Monoclinic Pb2Mn2S3Te from first principles

This crystal was modelled from Pb2Cd2S3Te (Pm; itself made from CdS by substitution) by replacing Cd by Mn.

Our DFT code relaxed the cell in HSE06, with our DFT code's soft PAW datasets, plane waves to 420 eV, Gaussian smearing of 0.02 eV, and energies, forces and stresses corrected to twice the k-points along each axis by r2SCAN's change. That geometry also served for PBEsol+U+SOC (VASP; U = 4.5 eV on Mn d, U = 5 eV on Zn d). A copy was also relaxed with r2SCAN (our DFT code).

Computing times, on virtual CPUs of a shared AMD EPYC server
Method | k-points | One run
HSE06 (our DFT code) | 3×4×3 | 2.7 min on 2 CPUs
r2SCAN (our DFT code) | 4×6×4 | 1.7 min on 2 CPUs
PBEsol+U+SOC (VASP) | 4×6×4 | not given
r2SCAN+rVV10 (our DFT code) | 4×6×4 | 2.5 min on 2 CPUs
HISS (our DFT code) | 3×4×3 | 2.4 min on 2 CPUs
One run is the wall time to compute the 8-atom cell from scratch, at fixed geometry with those k-points, plus any analysis of its bands, orbitals and charges, which differs between methods. Semilocal runs correct the energies, forces and stresses of HSE06 (our DFT code) and HISS (our DFT code) for a coarse k-mesh, and a single run's time leaves them out.

The formation energy's elemental references include antiferromagnetic fcc Mn and the S8 molecule. The HSE06 k-mesh is coarse, which can put its gap about 0.05 eV off. Bulk Pb2Mn2S3Te was computed with parallel spins. At its relaxed geometry under PBEsol, the lower of two antiparallel starts ends about 180 meV per magnetic atom lower, so the moment, gap and stability given are not the ground state's.

The crystal is monoclinic (Pm). Its primitive cell in POSCAR format:
Pb2Mn2S3Te
1.0
0 7.3572 -0.0341
4.2431 0 0
0 0.2699 -7.4551
S Mn Te Pb
3 2 1 2
Direct
0.8026 0.5 0.2403
0.9316 0 0.8039
0.4352 0.5 0.6961
0.502 0.5 0.3756
0.9417 0 0.1291
0.2845 0 0.2734
0.5518 0 0.8943
0.0587 0.5 0.5872

Band gap (eV): HSE06 gives 1.86, r2SCAN gives 1.13, PBEsol+U+SOC gives 0.82
Formation energy (eV/atom): HSE06 gives −0.705, r2SCAN gives −0.708
Spin moment per atom (μB): HSE06 gives 1.25, r2SCAN gives 1.25, PBEsol+U+SOC gives 1.25
Volume per atom (Å³): HSE06 gives 29.09, r2SCAN gives 28.71

PBEsol in our DFT code disagrees on the formation energy, giving −0.300 eV/atom. The machine-learned potential MACE-MPA-0 disagrees on the formation energy, giving −0.409 eV/atom.

At 0 K, HSE06 finds no imaginary vibration at the zone centre.